Crystal record: PtPd6Cd (P4/mmm)

This crystal was modelled from PtPd6Au (P4/mmm) by replacing Au by Cd.

We optimised the atoms and lattice with plane-wave r2SCAN in VASP, keeping the symmetry. We then ran LDA (VASP) on the result. For comparison we relaxed it with PBEsol (Quantum ESPRESSO) and the machine-learned potential PET-OMat-S.

Computing times, on virtual CPUs of a shared Intel Xeon server
Method | k-points | One run
r2SCAN (VASP) | 9×9×5 | not given
r2SCAN (GPAW) | 9×9×5 | 5.2 min on 8 CPUs
PBEsol (Quantum ESPRESSO) | 9×9×5 | not given
LDA (VASP) | 9×9×5 | not given
OFR2 (VASP) | 9×9×5 | not given
PET-OMat-S | n/a | under 1 s on 1 CPU
One run is the wall time to compute the 8-atom cell from scratch, at fixed geometry with those k-points, plus any analysis of its bands, orbitals and charges, which differs between methods.

The density of states is a broadened average over interpolated bands, and can be 20% or more from the value at the Fermi level itself.

Property | Method and value
Volume per atom (Å³) | r2SCAN gives 15.49, PBEsol gives 15.07, PET-OMat-S gives 15.84
Bulk modulus (GPa) | PET-OMat-S gives 156
Density of states at E_F (states/eV per atom) | r2SCAN gives 1.50, PBEsol gives 1.59, LDA gives 1.64

It has no band gap in r2SCAN, and the states at the Fermi level are mainly Pd d.

At 0 K, PET-OMat-S finds no imaginary vibration in a supercell of 32 atoms.

Tetragonal, P4/mmm (No. 123), with a = 3.930 Å, c = 8.023 Å
Pd 1a (0, 0, 0), 1b (0, 0, 1/2), 4i (0, 1/2, 0.245)
Pt 1c (1/2, 1/2, 0)
Cd 1d (1/2, 1/2, 1/2)